Computed properties of WCo3Ni4 (I4/mmm)

The starting structure is a calculated one from the Alexandria database (agm003551847).

How was it computed?
The geometry is from PBEsol (VASP, 500 eV cutoff) under symmetry constraints. Single-point runs followed with r2SCAN (VASP) and OFR2 (VASP). Values from the machine-learned potential MACE-MPA-0 follow a separate relaxation.

Computing times, on virtual CPUs of a shared Intel Xeon server
Method | k-points | One run
PBEsol (VASP) | 11×11×11 | not given
r2SCAN (VASP) | 11×11×11 | not given
OFR2 (VASP) | 11×11×11 | not given
MACE-MPA-0 | n/a | under 1 s on 1 CPU
PBEsol+DMFT (w2dynamics) | 10×10×10 | 19 min on 8 CPUs
One run is the wall time to compute the 8-atom cell from scratch, at fixed geometry with those k-points, plus any analysis of its bands, orbitals and charges, which differs between methods. DMFT's k-points and times are for primitive cells, which can have fewer atoms, and one run covers its bands and all the iterations of its loop.

OFR2 is an orbital-free form of r2SCAN, made for metals, which takes the density's Laplacian in place of the kinetic energy density. The density of states is a broadened average over interpolated bands, and can be 20% or more from the value at the Fermi level itself. Bulk WCo3Ni4 was computed with parallel spins. At its relaxed geometry under PBEsol, the lower of two antiparallel starts ends about 15 meV per magnetic atom higher, and no other order was tried.

Where are the atoms?
Tetragonal, I4/mmm (No. 139), with a = 3.486 Å, c = 14.384 Å
Co 2b (0, 0, 1/2), 4e (0, 0, 0.2533)
Ni 8g (0, 1/2, 0.1276)
W 2a (0, 0, 0)

What is known of its stability?
At 0 K, MACE-MPA-0 finds no imaginary vibration in a supercell of 32 atoms.

What does the calculation predict?
Property | Method and value
Formation energy (eV/atom) | PBEsol gives −0.014, MACE-MPA-0 gives −0.008
Spin moment per atom (μB) | PBEsol gives 0.55, r2SCAN gives 0.77, OFR2 gives 0.61
Volume per atom (Å³) | PBEsol gives 10.93, MACE-MPA-0 gives 11.48
Bulk modulus (GPa) | MACE-MPA-0 gives 228
Density of states at E_F (states/eV per atom) | PBEsol gives 1.10, r2SCAN gives 0.88, OFR2 gives 1.01

It has no band gap in PBEsol, and the states at the Fermi level are mainly Co d and Ni d. Dynamical mean-field theory (PBEsol+DMFT in w2dynamics; U = 7.3 eV and J = 0.88 eV on Co d; U = 8.5 eV and J = 0.93 eV on Ni d) describes the paramagnet at 600 K. Such results depend on U and J. The paramagnet is a metal whose quasiparticles are damped, so its mass enhancement is rough. It has a mass enhancement of 2.5 and unscreened d moments of up to 1.0 μB.